Fe3Pd4Ni2 (C2/m)

Fe3Pd4Ni2 was built from Fe3Pt4Ni2 (C2/m) by replacing Pt by Pd.

Structure relaxed by r2SCAN in the program VASP. Also run on that structure: OFR2 (VASP). Relaxed separately: PBEsol (VASP) and the machine-learned potential SevenNet-0.

Computing times, on virtual CPUs of a shared AMD EPYC server
Method | k-points | One run
r2SCAN (VASP) | 9×9×4 | not given
PBEsol (VASP) | 9×9×4 | not given
OFR2 (VASP) | 9×9×4 | not given
SevenNet-0 | n/a | under 1 s on 1 CPU
PBEsol+DMFT (w2dynamics) | 10×10×4 | 23 min on 16 CPUs
One run is the wall time to compute the 9-atom cell from scratch, at fixed geometry with those k-points, plus any analysis of its bands, orbitals and charges, which differs between methods. DMFT's k-points and times are for primitive cells, which can have fewer atoms, and one run covers its bands and all the iterations of its loop.

r2SCAN tends to overstate a metal's moments. OFR2 is an orbital-free form of r2SCAN, made for metals, which takes the density's Laplacian in place of the kinetic energy density. The density of states is a broadened average over interpolated bands, and can be 20% or more from the value at the Fermi level itself. The spins were started parallel, and another order may lie lower.

data_Fe3Pd4Ni2
_symmetry_space_group_name_H-M 'C2/m'
_symmetry_Int_Tables_number 12
_cell_length_a 8.319
_cell_length_b 3.798
_cell_length_c 7.888
_cell_angle_alpha 90
_cell_angle_beta 107.49
_cell_angle_gamma 90
loop_
_atom_site_label
_atom_site_fract_x
_atom_site_fract_y
_atom_site_fract_z
Fe1 0 0 0
Fe2 0.3342 0 0.4401
Ni1 0.6793 0 0.2367
Pd1 0.0123 0 0.3349
Pd2 0.3368 0 0.1096

Formation energy (eV/atom): r2SCAN gives −0.097, PBEsol gives −0.029, SevenNet-0 gives −0.053
Spin moment per atom (μB): r2SCAN gives 1.37, PBEsol gives 1.25, OFR2 gives 1.32
Volume per atom (Å³): r2SCAN gives 13.21, PBEsol gives 12.75, SevenNet-0 gives 13.32
Bulk modulus (GPa): SevenNet-0 gives 156
Density of states within 0.4 eV of E_F (states/eV per atom): r2SCAN gives 0.70, PBEsol gives 0.90, OFR2 gives 0.82

It has no band gap in r2SCAN, and the states at the Fermi level are mainly Fe d, Ni d and Pd d. Dynamical mean-field theory (PBEsol+DMFT in w2dynamics; U = 6.6 eV and J = 0.82 eV on Fe d; U = 8.5 eV and J = 0.93 eV on Ni d; U = 5.1 eV and J = 0.7 eV on Pd d) describes the paramagnet at 600 K. Such results depend on U and J. The paramagnet is a bad metal, in which d electrons of Fe scatter too strongly to form quasiparticles, so it has no mass enhancement. It has unscreened d moments of up to 2.9 μB.

At 0 K, SevenNet-0 finds it unstable, with imaginary vibration in a supercell of 72 atoms (down to 27i cm⁻¹).